HfZrSeTe3 (P3m1)

This crystal was modelled from Zr2SeTe3 (P3m1; itself made from ZrTe2 by substitution) by making a 1 + 1 superlattice of Zr and Hf (0001) planes.

We optimised the atoms and lattice with plane-wave PBE+D3(BJ) in VASP, keeping the symmetry. We then ran r2SCAN (VASP) on the result.

Computing times, on virtual CPUs of a shared server
Method | k-points | One run
PBE+D3(BJ) (VASP) | 10×10×3 | 93 s on 1 CPU
r2SCAN (VASP) | 10×10×3 | 6.5 min on 1 CPU
One run is the wall time to compute the 6-atom cell from scratch, at fixed geometry with those k-points, plus any analysis of its bands, orbitals and charges, which differs between methods.

The density of states is a broadened average over interpolated bands, and can be 20% or more from the value at the Fermi level itself.

The crystal is trigonal (P3m1). Its primitive cell in POSCAR format:
HfZrSeTe3
1.0
3.8274 0 0
-1.9137 3.3146 0
0 0 12.9632
Se Hf Zr Te
1 1 1 3
Direct
0.6667 0.3333 0.8727
0 0 0.9879
0 0 0.5028
0.3333 0.6667 0.6458
0.3333 0.6667 0.1308
0.6667 0.3333 0.3601

Method | Formation energy (eV/atom) | Volume per atom (Å³) | Density of states within 0.4 eV of E_F (states/eV per atom)
PBE+D3(BJ) | −0.973 | 27.41 | 0.30
r2SCAN | n/a | n/a | 0.23

It has no band gap in PBE+D3(BJ), and the states at the Fermi level are mainly Zr d, Te p and Hf d.